Crystal record: Sr2YInTe4 (P2/m)

This crystal was modelled from Sr2LaInTe4 (P2/m) by replacing La by Y.

How was it computed?
r2SCAN: meta-GGA DFT (VASP), gave the structure
HSE06: hybrid DFT (VASP), relaxed for itself
PBEsol: plane-wave DFT (VASP), relaxed for itself
PET-OMat-S: machine-learned potential, relaxed for itself

Computing times, on virtual CPUs of a shared AMD EPYC server
Method | k-points | One run
r2SCAN (VASP) | 3×5×3 | 5.9 min on 1 CPU
PBEsol (VASP) | 3×5×3 | 3.1 min on 1 CPU
TPSS (VASP) | 3×5×3 | 7.1 min on 1 CPU
mBEEF (VASP) | 3×5×3 | 9 min on 2 CPUs
B1WC (VASP) | 2×3×2 | 10 min on 2 CPUs
HSE06 (VASP) | 2×4×2 | 7.2 min on 16 CPUs
PET-OMat-S | n/a | under 1 s on 1 CPU
One run is the wall time to compute the 8-atom cell from scratch, at fixed geometry with those k-points, plus any analysis of its bands, orbitals and charges, which differs between methods. Semilocal runs correct the energies, forces and stresses of HSE06 (VASP) for a coarse k-mesh, and a single run's time leaves them out.

Spin-orbit coupling is left out of the properties listed below, though the crystal holds Te. The HSE06 k-mesh is coarse, which can put its gap about 0.1 eV off.

What does the calculation predict?
Property | r2SCAN | HSE06 | PBEsol | PET-OMat-S
Band gap (eV) | 0.07 | 0.34 | 0.00 | n/a
Formation energy (eV/atom) | −1.536 | −1.484 | −1.286 | −1.319
Volume per atom (Å³) | 35.49 | 35.33 | 33.74 | 35.70
Bulk modulus (GPa) | 36 | n/a | 36 | 32
Shear modulus (GPa) | 22 | n/a | 22 | 20
Debye temperature from elasticity (K) | 206 | n/a | 203 | 197
Highest TO phonon at Γ (cm⁻¹) | n/a | n/a | 163 | 155

What is known of its stability?
At 0 K, PBEsol finds no imaginary vibration at the zone centre.

Where are the atoms?
{"space_group": "P2/m (No. 10)", "abc_angstrom": [7.864, 4.63, 8.231], "angles": [90, 108.69, 90], "sites": [["Sr", "1a", 0, 0, 0], ["Sr", "1f", 0, 0.5, 0.5], ["In", "1g", 0.5, 0, 0.5], ["Te", "2m", 0.7314, 0, 0.2325], ["Te", "2n", 0.2608, 0.5, 0.2351], ["Y", "1e", 0.5, 0.5, 0]]}

Sr has 6 Te at 3.27 to 3.44 Å; Y has 6 Te at 3.10 to 3.18 Å; In has 6 Te at 3.28 to 3.32 Å.